Relaxed structures: InAl4P2As3

Films of InAl4P2As3 with (010) faces were cut to different thicknesses. Each has the bulk's composition, and bare surfaces. Indices refer to the conventional cell of the ordered crystal (Cm). The in-plane lattice was held at the bulk's, and all atoms relaxed.

The (010) surface of InAl4P2As3 (Cm), 4.0 Å film, relaxed in HSE06:
20
Lattice="12.0649 -0.011 0 -2.7072 9.4427 0 0 0 15.0069" pbc="T T F"
As 10.503 0.373 6.11
As -0.065 4.441 6.135
As 5.148 2.419 6.348
P 1.051 8.17 6.359
P 6.371 6.189 6.528
In 10.267 2.76 7.117
Al 3.505 0.863 7.231
Al -0.452 6.598 7.174
Al 6.242 8.385 7.297
Al 4.896 4.599 7.381
Al -2.49 9.326 7.626
Al 1.563 3.669 7.71
Al 6.934 1.871 7.833
Al 8.184 5.578 7.776
In 2.881 7.487 7.89
P 1.692 1.474 8.479
P 8.437 3.443 8.648
As 9.827 7.135 8.659
As 3.117 5.1 8.897
As 4.614 9.157 8.872

The (010) surface of InAl4P2As3 (Cm), 4.0 Å film, relaxed in PBEsol:
20
Lattice="12.0274 0 0 -2.6901 9.431 0 0 0 15.0069" pbc="T T F"
As 10.477 0.389 6.102
As -0.069 4.439 6.136
As 5.117 2.422 6.313
P 1.038 8.164 6.354
P 6.355 6.193 6.489
In 10.246 2.762 7.145
Al -0.446 6.586 7.211
Al 3.498 0.866 7.255
Al 6.243 8.38 7.303
Al 4.899 4.596 7.381
Al -2.46 9.311 7.626
Al 1.575 3.665 7.704
Al 6.913 1.87 7.796
Al 8.166 5.582 7.752
In 2.888 7.478 7.862
P 1.686 1.478 8.518
P 8.397 3.448 8.653
As 9.786 7.138 8.694
As 3.118 5.104 8.905
As 4.6 9.155 8.871

The (010) surface of InAl4P2As3 (Cm), 4.0 Å film, relaxed in r2SCAN:
20
Lattice="12.0573 -0.0061 0 -2.7017 9.4457 0 0 0 15.0069" pbc="T T F"
As 10.496 0.377 6.113
As -0.059 4.444 6.14
As 5.146 2.421 6.361
P 1.054 8.176 6.359
P 6.366 6.195 6.532
In 10.265 2.765 7.117
Al 3.503 0.864 7.231
Al -0.447 6.6 7.169
Al 6.239 8.393 7.29
Al 4.891 4.602 7.379
Al -2.488 9.328 7.628
Al 1.561 3.673 7.717
Al 6.932 1.874 7.838
Al 8.181 5.584 7.776
In 2.885 7.491 7.89
P 1.688 1.475 8.475
P 8.433 3.45 8.648
As 9.823 7.141 8.646
As 3.117 5.102 8.894
As 4.619 9.164 8.867

The (010) surface of InAl4P2As3 (Cm), 6.0 Å film, relaxed in HSE06:
30
Lattice="12.0649 -0.011 0 -2.7072 9.4427 0 0 0 17.0138" pbc="T T F"
As 10.816 0.304 6.254
As 5.329 2.314 6.299
As 0.143 4.343 6.264
P 1.146 8.159 6.258
P 6.677 6.086 6.405
In 10.193 2.773 6.784
Al 3.444 0.901 6.913
Al 4.942 4.625 6.898
Al -0.461 6.611 6.87
Al 6.272 8.316 6.895
Al 11.892 0.036 8.507
P 1.781 1.482 8.507
Al 6.472 2.01 8.507
P 8.407 3.405 8.507
Al 1.13 3.819 8.507
As 3.19 5.182 8.507
Al 7.767 5.697 8.507
As 9.852 7.092 8.507
In 2.372 7.698 8.507
As 4.599 9.101 8.507
Al 3.444 0.901 10.1
Al 4.942 4.625 10.116
Al -0.461 6.611 10.144
Al 6.272 8.316 10.119
In 10.193 2.773 10.23
P 6.677 6.086 10.608
As 5.329 2.314 10.715
As 0.143 4.343 10.749
As 10.816 0.304 10.759
P 1.146 8.159 10.755

The (010) surface of InAl4P2As3 (Cm), 6.0 Å film, relaxed in PBEsol:
30
Lattice="12.0274 0 0 -2.6901 9.431 0 0 0 17.0138" pbc="T T F"
As 10.792 0.312 6.245
P 1.161 8.149 6.244
As 5.323 2.311 6.286
As 0.157 4.333 6.254
P 6.674 6.081 6.388
In 10.171 2.777 6.803
Al 3.44 0.902 6.927
Al 4.939 4.623 6.914
Al -0.446 6.6 6.885
Al 6.267 8.31 6.911
Al 11.837 0.056 8.507
P 1.764 1.486 8.507
Al 6.431 2.025 8.507
P 8.373 3.413 8.507
Al 1.108 3.82 8.507
As 3.169 5.187 8.507
Al 7.729 5.705 8.507
As 9.814 7.099 8.507
In 2.346 7.704 8.507
As 4.578 9.102 8.507
Al 3.44 0.902 10.087
Al 4.939 4.623 10.099
Al -0.446 6.6 10.129
Al 6.267 8.31 10.103
In 10.171 2.777 10.211
P 6.674 6.081 10.626
As 5.323 2.311 10.728
As 10.792 0.312 10.769
As 0.157 4.333 10.76
P 1.161 8.149 10.77

The (010) surface of InAl4P2As3 (Cm), 6.0 Å film, relaxed in r2SCAN:
30
Lattice="12.0573 -0.0061 0 -2.7017 9.4457 0 0 0 17.0138" pbc="T T F"
As 10.81 0.305 6.257
As 5.323 2.32 6.301
As 0.146 4.346 6.266
P 1.145 8.163 6.256
P 6.671 6.094 6.406
In 10.19 2.776 6.782
Al 3.443 0.904 6.906
Al 4.938 4.63 6.89
Al -0.46 6.611 6.863
Al 6.271 8.324 6.888
Al 11.889 0.037 8.507
P 1.784 1.483 8.507
Al 6.469 2.012 8.507
P 8.399 3.411 8.507
Al 1.135 3.821 8.507
As 3.194 5.183 8.507
Al 7.766 5.704 8.507
As 9.853 7.096 8.507
In 2.375 7.702 8.507
As 4.604 9.108 8.507
Al 3.443 0.904 10.108
Al 4.938 4.63 10.123
Al 6.271 8.324 10.126
In 10.19 2.776 10.232
Al -0.46 6.611 10.151
P 6.671 6.094 10.608
As 5.323 2.32 10.713
As 0.146 4.346 10.747
As 10.81 0.305 10.757
P 1.145 8.163 10.758

The (010) surface of InAl4P2As3 (Cm), 8.0 Å film, relaxed in HSE06:
40
Lattice="12.0649 -0.011 0 -2.7072 9.4427 0 0 0 19.0207" pbc="T T F"
As 10.817 0.315 6.214
As 0.153 4.339 6.24
P 1.125 8.147 6.242
As 5.335 2.314 6.265
P 6.674 6.096 6.419
In 10.256 2.76 6.911
Al 3.519 0.875 7.012
Al 5.001 4.595 7.012
Al -0.42 6.578 6.974
Al 6.337 8.314 7.002
In 2.468 7.636 8.348
Al 11.996 0.017 8.358
Al 6.567 1.971 8.369
Al 1.233 3.77 8.38
Al 7.822 5.699 8.436
P 8.443 3.411 8.535
P 1.858 1.453 8.561
As 3.263 5.141 8.591
As 9.897 7.072 8.575
As 4.652 9.08 8.559
As 10.649 0.414 10.43
As 5.218 2.357 10.445
As -0.027 4.365 10.462
P 6.536 6.169 10.46
P 1.056 8.138 10.486
Al 3.143 0.983 10.585
Al 5.912 8.486 10.641
In 9.854 2.909 10.673
Al 4.61 4.744 10.663
Al -0.819 6.698 10.652
Al 6.967 1.851 12.046
Al 1.658 3.599 12.019
Al 8.198 5.591 12.008
Al -2.385 9.322 12.008
In 2.87 7.487 12.11
P 1.995 1.38 12.602
P 8.511 3.42 12.779
As 3.431 5.042 12.807
As 10.014 7.03 12.756
As 4.832 9.054 12.78

The (010) surface of InAl4P2As3 (Cm), 8.0 Å film, relaxed in PBEsol:
40
Lattice="12.0274 0 0 -2.6901 9.431 0 0 0 19.0207" pbc="T T F"
As 10.791 0.326 6.205
As 5.326 2.313 6.248
As 0.162 4.331 6.231
P 1.138 8.137 6.234
P 6.67 6.092 6.399
In 10.238 2.763 6.94
Al 3.521 0.874 7.037
Al 5.003 4.59 7.033
Al -0.4 6.567 7.001
Al 6.337 8.307 7.025
Al 11.951 0.033 8.357
Al 6.535 1.98 8.362
Al 1.221 3.768 8.378
Al 7.792 5.705 8.432
In 2.459 7.634 8.352
P 8.411 3.418 8.541
P 1.845 1.456 8.572
As 3.248 5.142 8.596
As 9.863 7.077 8.586
As 4.637 9.08 8.564
As 10.607 0.426 10.424
As 5.194 2.362 10.435
P 6.513 6.172 10.449
As -0.032 4.365 10.456
P 1.052 8.134 10.48
Al 3.124 0.99 10.589
Al 5.889 8.484 10.642
In 9.818 2.919 10.669
Al 4.592 4.748 10.664
Al -0.824 6.695 10.659
Al 6.959 1.852 12.019
Al 1.668 3.592 11.996
Al 8.189 5.589 11.984
Al -2.356 9.305 11.988
In 2.879 7.479 12.081
P 2.001 1.377 12.622
P 8.497 3.421 12.786
As 3.432 5.041 12.815
As 9.995 7.028 12.773
As 4.83 9.046 12.79

The (010) surface of InAl4P2As3 (Cm), 8.0 Å film, relaxed in r2SCAN:
40
Lattice="12.0573 -0.0061 0 -2.7017 9.4457 0 0 0 19.0207" pbc="T T F"
As 10.812 0.317 6.219
As 0.158 4.341 6.248
P 1.127 8.151 6.238
As 5.331 2.319 6.272
P 6.669 6.102 6.42
In 10.252 2.765 6.906
Al 3.514 0.878 6.999
Al 4.994 4.6 7
Al -0.419 6.581 6.961
Al 6.332 8.323 6.987
In 2.471 7.64 8.347
Al 11.991 0.02 8.361
Al 6.563 1.973 8.373
Al 1.237 3.773 8.385
Al 7.821 5.706 8.435
P 8.435 3.417 8.533
P 1.859 1.454 8.556
As 3.266 5.143 8.586
As 9.897 7.078 8.567
As 4.656 9.087 8.551
As 10.645 0.417 10.435
As 5.219 2.358 10.454
As -0.022 4.367 10.47
P 6.537 6.174 10.465
P 1.056 8.143 10.488
Al 3.143 0.986 10.586
Al -0.817 6.698 10.647
Al 5.914 8.493 10.635
In 9.85 2.914 10.673
Al 4.611 4.746 10.66
Al 1.654 3.603 12.033
Al 8.192 5.598 12.022
Al -2.385 9.326 12.021
Al 6.96 1.855 12.059
In 2.872 7.491 12.114
P 1.991 1.382 12.601
As 10.009 7.039 12.748
P 8.506 3.425 12.783
As 3.433 5.043 12.802
As 4.836 9.061 12.773
